Relaxed structures: CaAgAsO4

In CaAgAsO4, every As atom was replaced by P, Sb or Bi. Each began in the structure of CaAgAsO4, and the atoms and the lattice relaxed within its symmetry.

CaAgAsO4 (I-4), relaxed in PBEsol (our DFT code) (doubtful):
{"group": "I-4", "cell": {"a": 5.551, "c": 7.959}, "sites": [["Ag", "2a", 0, 0, 0], ["As", "2d", 0, 0.5, 0.75], ["Ca", "2b", 0, 0, 0.5], ["O", "8g", 0.1718, 0.3119, 0.6308]]}

CaAgAsO4 (I-4), relaxed in B1WC (VASP):
{"group": "I-4", "cell": {"a": 5.545, "c": 7.996}, "sites": [["Ag", "2a", 0, 0, 0], ["As", "2d", 0, 0.5, 0.75], ["Ca", "2b", 0, 0, 0.5], ["O", "8g", 0.1705, 0.3127, 0.6311]]}

CaAgAsO4 (I-4), relaxed in HSE06 (VASP):
{"group": "I-4", "cell": {"a": 5.586, "c": 8.172}, "sites": [["Ag", "2a", 0, 0, 0], ["As", "2d", 0, 0.5, 0.75], ["Ca", "2b", 0, 0, 0.5], ["O", "8g", 0.1653, 0.3122, 0.6328]]}

CaAgAsO4 (I-4), relaxed in vdW-DF-cx (SIESTA) (doubtful: it relaxed to a cell whose proportions differ from the given one's by over 8%):
{"group": "I-4", "cell": {"a": 5.715, "c": 7.543}, "sites": [["Ag", "2a", 0, 0, 0], ["As", "2d", 0, 0.5, 0.75], ["Ca", "2b", 0, 0, 0.5], ["O", "8g", 0.1752, 0.3105, 0.6281]]}

CaAgPO4 (I-4), relaxed in B1WC (VASP):
{"group": "I-4", "cell": {"a": 5.398, "c": 7.802}, "sites": [["Ag", "2a", 0, 0, 0], ["Ca", "2b", 0, 0, 0.5], ["O", "8g", 0.158, 0.3255, 0.6386], ["P", "2d", 0, 0.5, 0.75]]}

CaAgPO4 (I-4), relaxed in HSE06 (VASP):
{"group": "I-4", "cell": {"a": 5.448, "c": 7.923}, "sites": [["Ag", "2a", 0, 0, 0], ["Ca", "2b", 0, 0, 0.5], ["O", "8g", 0.1531, 0.3249, 0.6399], ["P", "2d", 0, 0.5, 0.75]]}

CaAgPO4 (I-4), relaxed in vdW-DF-cx (SIESTA):
{"group": "I-4", "cell": {"a": 5.529, "c": 7.513}, "sites": [["Ag", "2a", 0, 0, 0], ["Ca", "2b", 0, 0, 0.5], ["O", "8g", 0.1601, 0.3242, 0.6348], ["P", "2d", 0, 0.5, 0.75]]}

CaAgSbO4 (I-4), relaxed in PBEsol (our DFT code):
{"group": "I-4", "cell": {"a": 5.633, "c": 8.48}, "sites": [["Ag", "2a", 0, 0, 0], ["Ca", "2b", 0, 0, 0.5], ["O", "8g", 0.1861, 0.2957, 0.6235], ["Sb", "2d", 0, 0.5, 0.75]]}

CaAgSbO4 (I-4), relaxed in B1WC (VASP):
{"group": "I-4", "cell": {"a": 5.63, "c": 8.52}, "sites": [["Ag", "2a", 0, 0, 0], ["Ca", "2b", 0, 0, 0.5], ["O", "8g", 0.184, 0.2968, 0.6238], ["Sb", "2d", 0, 0.5, 0.75]]}

CaAgSbO4 (I-4), relaxed in HSE06 (VASP):
{"group": "I-4", "cell": {"a": 5.663, "c": 8.761}, "sites": [["Ag", "2a", 0, 0, 0], ["Ca", "2b", 0, 0, 0.5], ["O", "8g", 0.1782, 0.2966, 0.6257], ["Sb", "2d", 0, 0.5, 0.75]]}

CaAgSbO4 (I-4), relaxed in vdW-DF-cx (SIESTA) (doubtful: it relaxed to a cell whose proportions differ from the given one's by over 8%):
{"group": "I-4", "cell": {"a": 5.945, "c": 7.338}, "sites": [["Ag", "2a", 0, 0, 0], ["Ca", "2b", 0, 0, 0.5], ["O", "8g", 0.193, 0.2933, 0.6203], ["Sb", "2d", 0, 0.5, 0.75]]}

CaAgBiO4 (I-4), relaxed in B1WC (VASP) (doubtful: it relaxed to a cell whose proportions differ from the given one's by over 8%):
{"group": "I-4", "cell": {"a": 5.45, "c": 9.544}, "sites": [["Ag", "2a", 0, 0, 0], ["Bi", "2d", 0, 0.5, 0.75], ["Ca", "2b", 0, 0, 0.5], ["O", "8g", 0.1966, 0.2877, 0.6228]]}

CaAgSbO4 (I-4), held on the lattice of CaAgAsO4, relaxed in PBEsol (our DFT code):
{"group": "I-4", "cell": {"a": 5.551, "c": 7.959}, "sites": [["Ag", "2a", 0, 0, 0], ["Ca", "2b", 0, 0, 0.5], ["O", "8g", 0.1982, 0.2886, 0.6272], ["Sb", "2d", 0, 0.5, 0.75]]}

CaAgSbO4 (I-4), held on the lattice of CaAgAsO4, relaxed in r2SCAN (our DFT code):
{"group": "I-4", "cell": {"a": 5.618, "c": 7.869}, "sites": [["Ag", "2a", 0, 0, 0], ["Ca", "2b", 0, 0, 0.5], ["O", "8g", 0.1936, 0.2908, 0.6268], ["Sb", "2d", 0, 0.5, 0.75]]}

CaAgSbO4 (I-4), held on the lattice of CaAgAsO4, relaxed in B1WC (VASP):
{"group": "I-4", "cell": {"a": 5.546, "c": 7.995}, "sites": [["Ag", "2a", 0, 0, 0], ["Ca", "2b", 0, 0, 0.5], ["O", "8g", 0.196, 0.2903, 0.6267], ["Sb", "2d", 0, 0.5, 0.75]]}

CaAgSbO4 (I-4), held on the lattice of CaAgAsO4, relaxed in HSE06 (VASP):
{"group": "I-4", "cell": {"a": 5.586, "c": 8.172}, "sites": [["Ag", "2a", 0, 0, 0], ["Ca", "2b", 0, 0, 0.5], ["O", "8g", 0.1904, 0.2917, 0.627], ["Sb", "2d", 0, 0.5, 0.75]]}

CaAgSbO4 (I-4), held on the lattice of CaAgAsO4, relaxed in vdW-DF-cx (SIESTA) (doubtful: it relaxed to a cell whose proportions differ from the given one's by over 8%):
{"group": "I-4", "cell": {"a": 5.717, "c": 7.538}, "sites": [["Ag", "2a", 0, 0, 0], ["Ca", "2b", 0, 0, 0.5], ["O", "8g", 0.2047, 0.2828, 0.6316], ["Sb", "2d", 0, 0.5, 0.75]]}
